Relaxed structures: NiAuSn4

In NiAuSn4, a fraction x of the Ni atoms was replaced by Co. Every composition used one cell of 12 atoms with 2 of these sites, and the atoms and the lattice relaxed.

NiAuSn4 (P4/mmm), relaxed in PBEsol (our DFT code):
{"group": "P4/mmm", "cell": {"a": 4.493, "c": 6.627}, "sites": [["Au", "1d", 0.5, 0.5, 0.5], ["Ni", "1a", 0, 0, 0], ["Sn", "4i", 0, 0.5, 0.2327]]}

NiAuSn4 (P4/mmm), relaxed in BLYP (VASP):
{"group": "P4/mmm", "cell": {"a": 4.694, "c": 6.954}, "sites": [["Au", "1d", 0.5, 0.5, 0.5], ["Ni", "1a", 0, 0, 0], ["Sn", "4i", 0, 0.5, 0.2308]]}

NiAuSn4 (P4/mmm), relaxed in vdW-DF3-opt1 (Quantum ESPRESSO):
{"group": "P4/mmm", "cell": {"a": 4.508, "c": 6.677}, "sites": [["Au", "1d", 0.5, 0.5, 0.5], ["Ni", "1a", 0, 0, 0], ["Sn", "4i", 0, 0.5, 0.2322]]}

NiAuSn4 (P4/mmm), relaxed in r2SCAN+rVV10 (our DFT code):
{"group": "P4/mmm", "cell": {"a": 4.496, "c": 6.63}, "sites": [["Au", "1d", 0.5, 0.5, 0.5], ["Ni", "1a", 0, 0, 0], ["Sn", "4i", 0, 0.5, 0.2327]]}

NiAuSn4 (P4/mmm), relaxed in HSE06 (our DFT code):
{"group": "P4/mmm", "cell": {"a": 4.508, "c": 6.678}, "sites": [["Au", "1d", 0.5, 0.5, 0.5], ["Ni", "1a", 0, 0, 0], ["Sn", "4i", 0, 0.5, 0.2322]]}

CoNiAu2Sn8 (I4/mmm), relaxed in PBEsol (our DFT code):
{"group": "I4/mmm", "cell": {"a": 6.332, "c": 13.197}, "sites": [["Au", "4d", 0, 0.5, 0.25], ["Co", "2a", 0, 0, 0], ["Ni", "2b", 0, 0, 0.5], ["Sn", "16m", 0.2492, 0.2492, 0.1155]]}

CoNiAu2Sn8 (I4/mmm), relaxed in BLYP (VASP):
{"group": "I4/mmm", "cell": {"a": 6.606, "c": 13.874}, "sites": [["Au", "4d", 0, 0.5, 0.25], ["Co", "2a", 0, 0, 0], ["Ni", "2b", 0, 0, 0.5], ["Sn", "16m", 0.2491, 0.2491, 0.1141]]}

CoNiAu2Sn8 (I4/mmm), relaxed in vdW-DF3-opt1 (Quantum ESPRESSO):
{"group": "I4/mmm", "cell": {"a": 6.357, "c": 13.284}, "sites": [["Au", "4d", 0, 0.5, 0.25], ["Co", "2a", 0, 0, 0], ["Ni", "2b", 0, 0, 0.5], ["Sn", "16m", 0.2492, 0.2492, 0.1152]]}

CoNiAu2Sn8 (I4/mmm), relaxed in r2SCAN+rVV10 (our DFT code):
{"group": "I4/mmm", "cell": {"a": 6.334, "c": 13.198}, "sites": [["Au", "4d", 0, 0.5, 0.25], ["Co", "2a", 0, 0, 0], ["Ni", "2b", 0, 0, 0.5], ["Sn", "16m", 0.2492, 0.2492, 0.1156]]}

CoNiAu2Sn8 (I4/mmm), relaxed in HSE06 (our DFT code):
{"group": "I4/mmm", "cell": {"a": 6.35, "c": 13.259}, "sites": [["Au", "4d", 0, 0.5, 0.25], ["Co", "2a", 0, 0, 0], ["Ni", "2b", 0, 0, 0.5], ["Sn", "16m", 0.2492, 0.2492, 0.1152]]}

CoNiAu2Sn8 (I4/mmm), relaxed in LDA (SIESTA):
{"group": "I4/mmm", "cell": {"a": 6.287, "c": 13.043}, "sites": [["Au", "4d", 0, 0.5, 0.25], ["Co", "2a", 0, 0, 0], ["Ni", "2b", 0, 0, 0.5], ["Sn", "16m", 0.2493, 0.2493, 0.1158]]}

CoAuSn4 (P4/mmm), relaxed in PBEsol (our DFT code):
{"group": "P4/mmm", "cell": {"a": 4.46, "c": 6.582}, "sites": [["Au", "1d", 0.5, 0.5, 0.5], ["Co", "1a", 0, 0, 0], ["Sn", "4i", 0, 0.5, 0.2293]]}

CoAuSn4 (P4/mmm), relaxed in BLYP (VASP):
{"group": "P4/mmm", "cell": {"a": 4.653, "c": 6.926}, "sites": [["Au", "1d", 0.5, 0.5, 0.5], ["Co", "1a", 0, 0, 0], ["Sn", "4i", 0, 0.5, 0.2259]]}

CoAuSn4 (P4/mmm), relaxed in vdW-DF3-opt1 (Quantum ESPRESSO):
{"group": "P4/mmm", "cell": {"a": 4.479, "c": 6.622}, "sites": [["Au", "1d", 0.5, 0.5, 0.5], ["Co", "1a", 0, 0, 0], ["Sn", "4i", 0, 0.5, 0.2286]]}

CoAuSn4 (P4/mmm), relaxed in r2SCAN+rVV10 (our DFT code):
{"group": "P4/mmm", "cell": {"a": 4.46, "c": 6.58}, "sites": [["Au", "1d", 0.5, 0.5, 0.5], ["Co", "1a", 0, 0, 0], ["Sn", "4i", 0, 0.5, 0.2297]]}

CoAuSn4 (P4/mmm), relaxed in HSE06 (our DFT code):
{"group": "P4/mmm", "cell": {"a": 4.468, "c": 6.597}, "sites": [["Au", "1d", 0.5, 0.5, 0.5], ["Co", "1a", 0, 0, 0], ["Sn", "4i", 0, 0.5, 0.2292]]}
